Relaxed structures: Nb2CrIr9

One point defect at a time was put into Nb2CrIr9: Nb vacancy; Ir vacancy (site 3 of 4); Ir vacancy (site 4 of 4). The perfect cell has 48 atoms. Its lattice was held, and the atoms relaxed.

Nb2CrIr9 (P4/mmm), spin-polarized, relaxed in r2SCAN:
{"group": "P4/mmm", "cell": {"a": 3.874, "c": 11.604}, "sites": [["Cr", "1a", 0, 0, 0], ["Ir", "1c", 0.5, 0.5, 0], ["Ir", "2e", 0, 0.5, 0.5], ["Ir", "2h", 0.5, 0.5, 0.3319], ["Ir", "4i", 0, 0.5, 0.1629], ["Nb", "2g", 0, 0, 0.3299]]}

Nb2CrIr9 (P4/mmm), spin-polarized, relaxed in PBEsol:
{"group": "P4/mmm", "cell": {"a": 3.848, "c": 11.546}, "sites": [["Cr", "1a", 0, 0, 0], ["Ir", "1c", 0.5, 0.5, 0], ["Ir", "2e", 0, 0.5, 0.5], ["Ir", "2h", 0.5, 0.5, 0.3311], ["Ir", "4i", 0, 0.5, 0.161], ["Nb", "2g", 0, 0, 0.3307]]}

A neutral Nb vacancy in Nb2CrIr9 (P4/mmm), 48-atom cell, spin-polarized, relaxed in r2SCAN:
{"group": "I4mm", "cell": {"a": 7.747, "c": 23.208}, "sites": [["Cr", "2a", 0, 0, 0.001], ["Cr", "2a", 0, 0, 0.499], ["Cr", "4b", 0, 0.5, 0.0036], ["Ir", "8c", 0.2471, 0.2471, 0.1659], ["Ir", "8c", 0.2496, 0.2496, 0.8342], ["Ir", "8c", 0.2499, 0.2499, 0], ["Ir", "8d", 0, 0.2483, 0.0815], ["Ir", "8d", 0, 0.2485, 0.2495], ["Ir", "8d", 0, 0.2487, 0.7499], ["Ir", "8d", 0, 0.2493, 0.5809], ["Ir", "8d", 0, 0.2503, 0.4189], ["Ir", "8d", 0, 0.2506, 0.9186], ["Nb", "2a", 0, 0, 0.3346], ["Nb", "2a", 0, 0, 0.6652], ["Nb", "2a", 0, 0, 0.8359], ["Nb", "4b", 0, 0.5, 0.1656], ["Nb", "4b", 0, 0.5, 0.3316]]}

A neutral Nb vacancy in Nb2CrIr9 (P4/mmm), 48-atom cell, spin-polarized, relaxed in PBEsol:
{"group": "I4mm", "cell": {"a": 7.697, "c": 23.092}, "sites": [["Cr", "2a", 0, 0, 0.0014], ["Cr", "2a", 0, 0, 0.4988], ["Cr", "4b", 0, 0.5, 0.0038], ["Ir", "8c", 0.2476, 0.2476, 0.1655], ["Ir", "8c", 0.2496, 0.2496, 0.8346], ["Ir", "8c", 0.2497, 0.2497, 0.0001], ["Ir", "8d", 0, 0.2486, 0.2495], ["Ir", "8d", 0, 0.2487, 0.7499], ["Ir", "8d", 0, 0.2494, 0.0803], ["Ir", "8d", 0, 0.2495, 0.5798], ["Ir", "8d", 0, 0.2496, 0.42], ["Ir", "8d", 0, 0.2502, 0.9195], ["Nb", "2a", 0, 0, 0.3341], ["Nb", "2a", 0, 0, 0.6655], ["Nb", "2a", 0, 0, 0.8356], ["Nb", "4b", 0, 0.5, 0.166], ["Nb", "4b", 0, 0.5, 0.3313]]}

A neutral Ir vacancy (site 3 of 4) in Nb2CrIr9 (P4/mmm), 48-atom cell, spin-polarized, relaxed in r2SCAN:
{"group": "I4mm", "cell": {"a": 7.747, "c": 23.208}, "sites": [["Cr", "8c", 0.2484, 0.2484, 0.7505], ["Ir", "2a", 0, 0, 0.0842], ["Ir", "2a", 0, 0, 0.2508], ["Ir", "2a", 0, 0, 0.5829], ["Ir", "2a", 0, 0, 0.7497], ["Ir", "2a", 0, 0, 0.9158], ["Ir", "4b", 0, 0.5, 0.0835], ["Ir", "4b", 0, 0.5, 0.2507], ["Ir", "4b", 0, 0.5, 0.416], ["Ir", "8d", 0, 0.2481, 0.3312], ["Ir", "8d", 0, 0.2486, 0.5001], ["Ir", "8d", 0, 0.2489, 0.8316], ["Ir", "8d", 0, 0.2492, 0.9997], ["Ir", "8d", 0, 0.2502, 0.1689], ["Ir", "8d", 0, 0.2504, 0.6681], ["Nb", "8c", 0.243, 0.243, 0.4153], ["Nb", "8c", 0.2492, 0.2492, 0.0849]]}

A neutral Ir vacancy (site 3 of 4) in Nb2CrIr9 (P4/mmm), 48-atom cell, spin-polarized, relaxed in PBEsol:
{"group": "I4mm", "cell": {"a": 7.697, "c": 23.092}, "sites": [["Cr", "8c", 0.2485, 0.2485, 0.7507], ["Ir", "2a", 0, 0, 0.0844], ["Ir", "2a", 0, 0, 0.2509], ["Ir", "2a", 0, 0, 0.5835], ["Ir", "2a", 0, 0, 0.7499], ["Ir", "2a", 0, 0, 0.9153], ["Ir", "4b", 0, 0.5, 0.0841], ["Ir", "4b", 0, 0.5, 0.2504], ["Ir", "4b", 0, 0.5, 0.4156], ["Ir", "8d", 0, 0.2488, 0.5003], ["Ir", "8d", 0, 0.2491, 0.9995], ["Ir", "8d", 0, 0.2492, 0.3298], ["Ir", "8d", 0, 0.2492, 0.8307], ["Ir", "8d", 0, 0.2501, 0.6694], ["Ir", "8d", 0, 0.2501, 0.1696], ["Nb", "8c", 0.2415, 0.2415, 0.4157], ["Nb", "8c", 0.249, 0.249, 0.0844]]}

A neutral Ir vacancy (site 4 of 4) in Nb2CrIr9 (P4/mmm), 48-atom cell, spin-polarized, relaxed in r2SCAN:
{"group": "Imm2", "cell": {"a": 7.747, "b": 7.747, "c": 23.208}, "sites": [["Cr", "4c", 0.245, 0.5, 0.2519], ["Cr", "4c", 0.2479, 0.5, 0.7497], ["Ir", "2a", 0, 0, 0.1706], ["Ir", "2a", 0, 0, 0.3324], ["Ir", "2a", 0, 0, 0.5], ["Ir", "2a", 0, 0, 0.668], ["Ir", "2a", 0, 0, 0.8311], ["Ir", "2a", 0, 0, 0.9987], ["Ir", "2b", 0, 0.5, 0.0005], ["Ir", "2b", 0, 0.5, 0.1702], ["Ir", "2b", 0, 0.5, 0.4992], ["Ir", "2b", 0, 0.5, 0.6683], ["Ir", "2b", 0, 0.5, 0.8312], ["Ir", "4d", 0, 0.2491, 0.9163], ["Ir", "4d", 0, 0.2492, 0.0844], ["Ir", "4d", 0, 0.2493, 0.4155], ["Ir", "4d", 0, 0.2499, 0.2514], ["Ir", "4d", 0, 0.2501, 0.7496], ["Ir", "4d", 0, 0.2504, 0.5838], ["Ir", "8e", 0.2494, 0.2476, 0.3311], ["Ir", "8e", 0.2495, 0.2497, 0.9999], ["Ir", "8e", 0.2499, 0.2498, 0.1685], ["Nb", "4c", 0.2438, 0.5, 0.4125], ["Nb", "4c", 0.2485, 0.5, 0.9155], ["Nb", "4c", 0.2495, 0, 0.5854], ["Nb", "4c", 0.2499, 0, 0.0849]]}

A neutral Ir vacancy (site 4 of 4) in Nb2CrIr9 (P4/mmm), 48-atom cell, spin-polarized, relaxed in PBEsol:
{"group": "Imm2", "cell": {"a": 7.697, "b": 7.697, "c": 23.092}, "sites": [["Cr", "4c", 0.2461, 0.5, 0.2515], ["Cr", "4c", 0.2482, 0.5, 0.7496], ["Ir", "2a", 0, 0, 0.1715], ["Ir", "2a", 0, 0, 0.3307], ["Ir", "2a", 0, 0, 0.5002], ["Ir", "2a", 0, 0, 0.67], ["Ir", "2a", 0, 0, 0.8302], ["Ir", "2a", 0, 0, 0.9987], ["Ir", "2b", 0, 0.5, 0.0006], ["Ir", "2b", 0, 0.5, 0.1708], ["Ir", "2b", 0, 0.5, 0.4993], ["Ir", "2b", 0, 0.5, 0.669], ["Ir", "2b", 0, 0.5, 0.8306], ["Ir", "4d", 0, 0.2488, 0.4151], ["Ir", "4d", 0, 0.2488, 0.9158], ["Ir", "4d", 0, 0.2494, 0.0847], ["Ir", "4d", 0, 0.2503, 0.5844], ["Ir", "4d", 0, 0.2516, 0.7498], ["Ir", "4d", 0, 0.2527, 0.2514], ["Ir", "8e", 0.2496, 0.2496, 0.9998], ["Ir", "8e", 0.2496, 0.2481, 0.3302], ["Ir", "8e", 0.2499, 0.2496, 0.1697], ["Nb", "4c", 0.2424, 0.5, 0.4124], ["Nb", "4c", 0.2482, 0.5, 0.9156], ["Nb", "4c", 0.2493, 0, 0.0845], ["Nb", "4c", 0.2497, 0, 0.5847]]}
